Crystal record: Hf3Pb (Cmcm)

Hf3Pb was derived from Ti3Sn (Cmcm) by replacing Ti by Hf, then replacing Sn by Pb.

Method
VASP relaxed the cell in r2SCAN, with PBE PAW potentials (Hf_pv, Pb_d), a 450 eV cutoff, Gaussian smearing of 0.1 eV. That geometry also served for the hybrid HSE06 (VASP) and the hybrid HSE12s (VASP). A copy was also relaxed with PBEsol (VASP).

Computing times, on virtual CPUs of a shared Intel Xeon server
Method | k-points | One run
r2SCAN (VASP) | 7×7×7 | not given
r2SCAN (GPAW) | 7×7×7 | 4.3 min on 8 CPUs
PBEsol (VASP) | 7×7×7 | not given
LAK (VASP) | 7×7×7 | not given
HSE06 (VASP) | 6×6×6 | not given
HSE12s (VASP) | 6×6×6 | not given
One run is the wall time to compute the 8-atom cell from scratch, at fixed geometry with those k-points, plus any analysis of its bands, orbitals and charges, which differs between methods. HSE06 (VASP) takes its exact exchange from every second k-point along each axis.

HSE06 tends to make a metal's bands too wide and its moments too large, so a GGA is often nearer to measurement. HSE12s tends to make a metal's bands too wide and its moments too large, so a GGA is often nearer to measurement. HSE12s is a refit of the screened hybrid HSE06, with more exact exchange of half the range. The density of states is a broadened average over interpolated bands, and can be 20% or more from the value at the Fermi level itself.

Properties
Property | r2SCAN | HSE06 | PBEsol | HSE12s
Formation energy (eV/atom) | −0.046 | n/a | −0.067 | n/a
Volume per atom (Å³) | 21.96 | n/a | 21.45 | n/a
Density of states at E_F (states/eV per atom) | 0.73 | 0.58 | 0.78 | 0.64

It has no band gap in r2SCAN, and the states at the Fermi level are mainly Hf d. It has none in HSE06 or HSE12s either.

Stability
BEEF-vdW in the program VASP and the machine-learned potential SevenNet-0 relax the crystal into a higher symmetry, or very nearly so.

Structure
The crystal is orthorhombic (Cmcm). Its primitive cell in JSON:
{"lattice_angstrom": [[3.0851, -5.5536, 0.0], [3.0851, 5.5536, 0.0], [0.0, 0.0, 5.1273]], "species": ["Hf", "Hf", "Hf", "Hf", "Hf", "Hf", "Pb", "Pb"], "fractional": [[0.8248, 0.1752, 0.25], [0.1752, 0.8248, 0.75], [0.3185, 0.1679, 0.25], [0.6815, 0.8321, 0.75], [0.1679, 0.3185, 0.75], [0.8321, 0.6815, 0.25], [0.3322, 0.6678, 0.25], [0.6678, 0.3322, 0.75]]}